Sr4FeWO8 (Cmmm)

The starting structure is that of Sr4FeMoO8 (Cmmm), with Mo replaced by W.

Method
VASP relaxed the atoms and the lattice in PBE+U, with PBE PAW potentials (O, Fe_pv, Sr_sv, W_sv), a 520 eV cutoff, Gaussian smearing of 0.05 eV, U = 5.3 eV on Fe d, U = 6.2 eV on W d and 4×3×3 k-points along the computed cell's own vectors. r2SCAN was run once at that geometry, with no U, from the same starting spins. The spins are collinear and spin–orbit coupling is left out, so no moment has an orbital part. An atom's moment is the part within a sphere round it, so the atoms' moments needn't add up to the cell's. In a test, such moments on V to Ni lay typically 0.2 to 0.4 μB from measured ordered moments. In a test, a search of spin orders like the one below ended with antiparallel spins for three in four known antiferromagnets, and with parallel ones for seven in eight ferromagnets.

Computing times, on virtual CPUs of a shared server
Method | k-points | Work | Runs | Total CPU time
PBE+U (VASP) | 4×3×3 | 1 cell of 28 atoms, relaxed | 8 | 5.4 h
r2SCAN (VASP) | 4×3×3 | 1 cell of 28 atoms, fixed geometry | 1 | 71 min
A total includes any relaxation, mostly from another method's geometry, and further runs for band edges, spin states, other properties or references, whose cells and meshes can differ.

The PBE+U formation energy is against the pure elements, each relaxed by the same method but with no U on Fe or W. It includes the fitted corrections of Wang et al. (2021) that the Materials Project uses: −0.687 eV for each O, −2.256 eV for each Fe and −4.438 eV for each W. In a test on known compounds, such values lay typically 0.05 eV per atom from measured enthalpies, and over 0.18 in one case of ten. It doesn't show whether the crystal is stable against other compounds.

Structure
The crystal is orthorhombic (Cmmm). Its 28-atom cell in extended XYZ format, in Å:
28
Lattice="-2.8599 6.3307 0 -5.7198 0 -5.7376 -5.7198 0 5.7376" pbc="T T T"
O -8.58 4.235 0
O -5.72 4.328 -2.869
O -8.58 2.003 2.869
O -11.44 2.096 0
O -4.226 0 -4.217
O -7.214 0 4.217
O -4.226 0 -1.52
O -7.214 0 1.52
O -2.86 4.235 0
O -5.72 4.328 2.869
O -8.58 2.003 -2.869
O -5.72 2.096 0
O -4.226 0 1.52
O -7.214 0 -1.52
O -4.226 0 4.217
O -7.214 0 -4.217
Fe 0 0 0
Fe -5.72 0 0
Sr -8.58 1.865 0
Sr -5.72 1.819 -2.869
Sr -8.58 4.511 2.869
Sr -11.44 4.466 0
Sr -2.86 1.865 0
Sr -5.72 1.819 2.869
Sr -8.58 4.511 -2.869
Sr -5.72 4.466 0
W -2.86 0 -2.869
W -2.86 0 2.869

Spin moments in μB, in the same order of atoms:
PBE+U: −0.04 0.00 0.00 0.04 0.02 0.02 −0.02 −0.02 0.04 0.00 0.00 −0.04 −0.02 −0.02 0.02 0.02 3.74 −3.74 0.00 0.00 0.00 0.00 0.00 0.00 0.00 0.00 0.00 0.00
r2SCAN: −0.09 0.00 0.00 0.09 0.05 0.05 −0.05 −0.05 0.09 0.00 0.00 −0.09 −0.05 −0.05 0.05 0.05 3.73 −3.73 0.00 0.00 0.00 0.00 0.00 0.00 0.00 0.00 0.00 0.00

Results
Property | Method and value
Net spin moment of the 28-atom cell | PBE+U gives 0.00 μB, r2SCAN gives 0.00 μB
Formation energy | PBE+U gives −2.773 eV/atom
Volume | PBE+U gives 14.84 Å³ per atom

In PBE+U the state given has antiparallel spins that cancel, and a gap at the computed k-points. Its spins started with sizes of 5 μB on Fe. The cell was doubled to hold this order. The crystal was first relaxed from a start with parallel spins, and two other patterns of signs were then tried at that geometry. The lower lay 2 meV per atom of Fe below the first state, so it was relaxed in its turn and is the one given. The first had parallel spins, with a net moment of 8.00 μB for this cell. So small a difference leaves the true order open. The relaxation kept the symmetry of the atoms and their starting spins. Any distortions of under 0.02 Å were then averaged out.